Relaxed structures: BaScAu

Films of BaScAu with (100) faces were cut to different thicknesses. Each has the bulk's composition, and bare surfaces. Indices refer to the conventional cell of the ordered crystal (P4/nmm). The in-plane lattice was held at the bulk's, and all atoms relaxed.

BaScAu (P4/nmm), relaxed in r2SCAN+D3(BJ)-ATM:
{"group": "P4/nmm", "origin": 2, "cell": {"a": 4.853, "c": 7.545}, "sites": [["Au", "2c", 0.25, 0.25, 0.1804], ["Ba", "2c", 0.25, 0.25, 0.6248], ["Sc", "2a", 0.25, 0.75, 0]]}

The (100) surface of BaScAu (P4/nmm), 7.2 Å film, relaxed in r2SCAN:
9
Lattice="4.8823 0 0 0 7.5875 0 0 0 17.818" pbc="T T F"
Ba 2.441 2.887 6.111
Sc 0 7.483 6.659
Au 2.441 6.198 6.753
Sc 2.441 0.198 8.909
Au 0 1.407 8.909
Ba 0 4.653 8.909
Au 2.441 6.198 11.065
Sc 0 7.483 11.159
Ba 2.441 2.887 11.707

The (100) surface of BaScAu (P4/nmm), 7.2 Å film, relaxed in PBEsol:
9
Lattice="4.8179 0 0 0 7.4509 0 0 0 17.818" pbc="T T F"
Ba 2.409 2.816 6.198
Sc 0 7.357 6.666
Au 2.409 6.058 6.774
Sc 2.409 0.181 8.909
Au 0 1.426 8.909
Ba 0 4.616 8.909
Au 2.409 6.058 11.044
Sc 0 7.357 11.152
Ba 2.409 2.816 11.62

The (100) surface of BaScAu (P4/nmm), 7.2 Å film, relaxed in r2SCAN+D3(BJ)-ATM:
9
Lattice="4.8531 0 0 0 7.5452 0 0 0 17.818" pbc="T T F"
Ba 2.427 2.875 6.107
Sc 0 7.445 6.653
Au 2.427 6.152 6.759
Sc 2.427 0.197 8.909
Au 0 1.407 8.909
Ba 0 4.626 8.909
Au 2.427 6.152 11.059
Sc 0 7.445 11.165
Ba 2.427 2.875 11.711

The (100) surface of BaScAu (P4/nmm), 9.6 Å film, relaxed in r2SCAN:
12
Lattice="4.8823 0 0 0 7.5875 0 0 0 20.227" pbc="T T F"
Ba 2.441 2.716 6.231
Sc 0 7.167 6.63
Au 2.441 5.92 6.926
Au 0 1.305 8.682
Sc 2.441 0.015 8.978
Ba 0 4.602 8.992
Ba 2.441 2.986 11.235
Sc 0 7.573 11.249
Au 2.441 6.283 11.545
Au 0 1.667 13.301
Sc 2.441 0.42 13.597
Ba 0 4.871 13.996

The (100) surface of BaScAu (P4/nmm), 9.6 Å film, relaxed in PBEsol:
12
Lattice="4.8179 0 0 0 7.4509 0 0 0 20.227" pbc="T T F"
Ba 2.409 2.608 6.293
Sc 0 7.045 6.641
Au 2.409 5.782 6.933
Au 0 1.297 8.703
Ba 0 4.527 9
Sc 2.409 7.441 8.985
Sc 0 0.01 11.242
Ba 2.409 2.924 11.227
Au 2.409 6.154 11.524
Au 0 1.669 13.294
Sc 2.409 0.406 13.586
Ba 0 4.843 13.934

The (100) surface of BaScAu (P4/nmm), 9.6 Å film, relaxed in r2SCAN+D3(BJ)-ATM:
12
Lattice="4.8531 0 0 0 7.5452 0 0 0 20.227" pbc="T T F"
Ba 2.427 2.698 6.23
Sc 0 7.123 6.631
Au 2.427 5.873 6.937
Au 0 1.305 8.681
Sc 2.427 0.013 8.981
Ba 0 4.572 9.004
Ba 2.427 2.973 11.223
Sc 0 7.533 11.246
Au 2.427 6.241 11.546
Au 0 1.673 13.29
Sc 2.427 0.422 13.596
Ba 0 4.847 13.997

The (100) surface of BaScAu (P4/nmm), 12.0 Å film, relaxed in r2SCAN+D3(BJ)-ATM:
15
Lattice="4.8531 0 0 0 7.5452 0 0 0 22.636" pbc="T T F"
Ba 2.427 2.842 6.215
Sc 0 7.287 6.645
Au 2.427 6.029 6.899
Au 0 1.439 8.764
Sc 2.427 0.169 8.95
Ba 0 4.681 9.013
Sc 0 0.159 11.318
Ba 2.427 2.917 11.318
Au 2.427 6.297 11.318
Ba 0 4.681 13.623
Sc 2.427 0.169 13.686
Au 0 1.439 13.872
Au 2.427 6.029 15.737
Sc 0 7.287 15.991
Ba 2.427 2.842 16.421

The (100) surface of BaScAu (P4/nmm), 14.5 Å film, relaxed in r2SCAN:
18
Lattice="4.8823 0 0 0 7.5875 0 0 0 25.045" pbc="T T F"
Ba 2.441 2.668 6.2
Sc 0 7.119 6.61
Au 2.441 5.87 6.888
Au 0 1.26 8.687
Sc 2.441 7.572 8.924
Ba 0 4.534 8.997
Sc 0 0.002 11.266
Ba 2.441 2.816 11.339
Au 2.441 6.22 11.396
Au 0 1.367 13.649
Ba 0 4.772 13.706
Sc 2.441 7.586 13.779
Ba 2.441 3.054 16.048
Sc 0 0.016 16.121
Au 2.441 6.328 16.358
Au 0 1.717 18.157
Sc 2.441 0.468 18.435
Ba 0 4.92 18.845

The (100) surface of BaScAu (P4/nmm), 14.5 Å film, relaxed in PBEsol:
18
Lattice="4.8179 0 0 0 7.4509 0 0 0 25.045" pbc="T T F"
Ba 2.409 2.579 6.297
Sc 0 6.993 6.652
Au 2.409 5.731 6.936
Au 0 1.259 8.726
Ba 0 4.475 9.048
Sc 2.409 7.42 8.962
Sc 0 0.009 11.281
Ba 2.409 2.761 11.353
Au 2.409 6.086 11.396
Au 0 1.365 13.649
Ba 0 4.69 13.692
Sc 2.409 7.442 13.764
Ba 2.409 2.976 15.997
Sc 0 0.031 16.083
Au 2.409 6.192 16.319
Au 0 1.72 18.109
Sc 2.409 0.458 18.393
Ba 0 4.872 18.748

The (100) surface of BaScAu (P4/nmm), 14.5 Å film, relaxed in r2SCAN+D3(BJ)-ATM:
18
Lattice="4.8531 0 0 0 7.5452 0 0 0 25.045" pbc="T T F"
Ba 2.427 2.653 6.213
Sc 0 7.076 6.623
Au 2.427 5.824 6.914
Au 0 1.263 8.696
Sc 2.427 7.532 8.938
Ba 0 4.506 9.024
Sc 0 0.006 11.272
Ba 2.427 2.807 11.341
Au 2.427 6.176 11.398
Au 0 1.369 13.647
Ba 0 4.738 13.704
Sc 2.427 7.54 13.773
Ba 2.427 3.039 16.021
Sc 0 0.014 16.107
Au 2.427 6.282 16.349
Au 0 1.721 18.131
Sc 2.427 0.469 18.422
Ba 0 4.892 18.832
